Relaxed structures: MgZnO2

The outermost plane of Zn on both faces of a (001) film of MgZnO2 was replaced by Ca, Cu or Sn. The film has 16 atoms in its cell. They relaxed, at the in-plane lattice that an earlier step gave it.

A (001) film of MgZnO2, about 9 Å thick ({100} on the underlying cubic axes), relaxed in PBE (VASP):
16
Lattice="4.283 0 0 0 4.283 0 0 0 19.5619" pbc="T T F"
O 2.141 0 6.482
Mg 0 0 6.577
O 0 2.141 6.563
Zn 2.141 2.141 6.575
O 0 0 8.668
Zn 2.141 0 8.687
Mg 0 2.141 8.697
O 2.141 2.141 8.748
O 0 2.141 10.814
Zn 0 0 10.875
O 2.141 0 10.894
Mg 2.141 2.141 10.865
Mg 2.141 0 12.985
Zn 0 2.141 12.987
O 2.141 2.141 12.999
O 0 0 13.08

A (001) film of MgZnO2, about 9 Å thick ({100} on the underlying cubic axes), with Ca for the outermost Zn, relaxed in PBE (VASP):
16
Lattice="4.283 0 0 0 4.283 0 0 0 19.5991" pbc="T T F"
Ca 2.141 2.141 6.123
O 2.141 0 6.421
O 0 2.141 6.558
Mg 0 0 6.694
O 0 0 8.694
Zn 2.141 0 8.686
Mg 0 2.141 8.734
O 2.141 2.141 8.758
O 0 2.141 10.841
Zn 0 0 10.913
O 2.141 0 10.905
Mg 2.141 2.141 10.865
Mg 2.141 0 12.905
O 2.141 2.141 13.041
O 0 0 13.178
Ca 0 2.141 13.476

A (001) film of MgZnO2, about 9 Å thick ({100} on the underlying cubic axes), with Cu for the outermost Zn, relaxed in PBE (VASP):
16
Lattice="4.283 0 0 0 4.283 0 0 0 19.5991" pbc="T T F"
O 2.141 0 6.5
Cu 2.141 2.141 6.506
Mg 0 0 6.591
O 0 2.141 6.559
O 0 0 8.666
Zn 2.141 0 8.7
Mg 0 2.141 8.706
O 2.141 2.141 8.783
O 0 2.141 10.816
Zn 0 0 10.9
O 2.141 0 10.933
Mg 2.141 2.141 10.893
Mg 2.141 0 13.008
O 2.141 2.141 13.04
O 0 0 13.099
Cu 0 2.141 13.093

A (001) film of MgZnO2, about 9 Å thick ({100} on the underlying cubic axes), with Sn for the outermost Zn, relaxed in PBE (VASP):
16
Lattice="4.283 0 0 0 4.283 0 0 0 19.5991" pbc="T T F"
Sn 2.141 2.141 5.502
O 2.141 0 6.391
O 0 2.141 6.451
Mg 0 0 6.662
O 0 0 8.646
Zn 2.141 0 8.686
Mg 0 2.141 8.726
O 2.141 2.141 8.782
O 0 2.141 10.817
Zn 0 0 10.913
Mg 2.141 2.141 10.873
O 2.141 0 10.953
Mg 2.141 0 12.937
O 2.141 2.141 13.148
O 0 0 13.209
Sn 0 2.141 14.097
